Computed properties of Fe3Co4Ni5 (Pmmm)

The starting structure is that of Ni3Fe (Pm-3m), with 4/9 of the Ni replaced by Co in one ordered arrangement.

How was it computed?
The geometry is from PBE (our DFT code, 420 eV cutoff) under symmetry constraints. Single-point runs followed with r2SCAN (our DFT code) and all-electron LDA (VWN) (FLEUR). Values from the machine-learned potential PET-OMat-S follow a separate relaxation.

Computing times, on virtual CPUs of a shared Intel Xeon (Granite Rapids) server
Method | k-points | One run
PBE (our DFT code) | 10×10×3 | 2 min on 8 CPUs
LDA (VWN) (FLEUR) | 10×10×3 | not given
r2SCAN (our DFT code) | 10×10×3 | 2.5 min on 8 CPUs
PET-OMat-S | n/a | under 1 s on 1 CPU
One run is the wall time to compute the 12-atom cell from scratch, at fixed geometry with those k-points, plus any analysis of its bands, orbitals and charges, which differs between methods.

The density of states is a broadened average over interpolated bands, and can be 20% or more from the value at the Fermi level itself. The spins were started parallel, and another order may lie lower. The k-mesh alone can make changes of about 3% in the density of states, so its trend here is hardly resolved.

Where are the atoms?
{"space_group": "Pmmm (No. 47)", "abc_angstrom": [3.533, 3.579, 10.541], "angles": [90, 90, 90], "sites": [["Fe", "2q", 0, 0, 0.1669], ["Fe", "1c", 0, 0, 0.5], ["Co", "2s", 0.5, 0, 0.3346], ["Co", "1h", 0.5, 0.5, 0.5], ["Co", "1b", 0.5, 0, 0], ["Ni", "2r", 0, 0.5, 0.3319], ["Ni", "2t", 0.5, 0.5, 0.166], ["Ni", "1e", 0, 0.5, 0]]}

What does the calculation predict?
Property | Method and value
Formation energy (eV/atom) | PBE gives −0.053, PET-OMat-S gives −0.052
Bulk modulus (GPa) | PET-OMat-S gives 182
Density of states within 0.4 eV of E_F (states/eV per atom) | PBE gives 0.87, r2SCAN gives 0.66, LDA (VWN) gives 0.97

What is known of its stability?
At 0 K, PET-OMat-S finds no imaginary vibration in a supercell of 48 atoms.